Cubic Mo2ReIr from first principles

This crystal was built from Mo2TcIr (Fm-3m; itself made from V2ReRu by substitution) by replacing Tc by Re.

Structure relaxed by PBEsol in the program VASP. Relaxed separately: the machine-learned potential SevenNet-0 and PBE (Quantum ESPRESSO).

Computing times, on virtual CPUs of a shared server
Method | k-points | One run
PBEsol (VASP) | 10×10×10 | not given
PBE (Quantum ESPRESSO) | 10×10×10 | 86 s on 1 CPU
r2SCAN (Quantum ESPRESSO) | 10×10×10 | 3.9 min on 2 CPUs
SevenNet-0 | n/a | under 1 s on 1 CPU
One run is the wall time to compute the 4-atom cell from scratch, at fixed geometry with those k-points, plus any analysis of its bands, orbitals and charges, which differs between methods.

A machine-learned potential finds that this structure, once disturbed, distorts and gains at least 249 meV per atom. The density of states is a broadened average over interpolated bands, and can be 20% or more from the value at the Fermi level itself. The Fermi velocity is from interpolated bands, which at times puts it 10 to 20% too low.

The crystal is cubic (Fm-3m). Its primitive cell in fractional coordinates:
a, b, c = 4.395, 4.395, 4.395 Å; α, β, γ = 60°, 60°, 60°
Mo 0.25 0.25 0.25
Mo 0.75 0.75 0.75
Re 0.5 0.5 0.5
Ir 0 0 0

Formation energy (eV/atom): PBEsol gives 0.240, SevenNet-0 gives −0.136, PBE gives 0.228
Volume per atom (Å³): PBEsol gives 15.00, SevenNet-0 gives 15.30, PBE gives 15.44
Density of states at E_F (states/eV per atom): PBEsol gives 1.88, PBE gives 1.95
Mean Fermi velocity (10⁵ m/s): PBEsol gives 2.9, PBE gives 2.9

It has no band gap in PBEsol, and the states at the Fermi level are mainly Mo d and Ir d.

At 0 K, PBEsol finds it unstable against strain. In PBEsol it is unstable against its elements.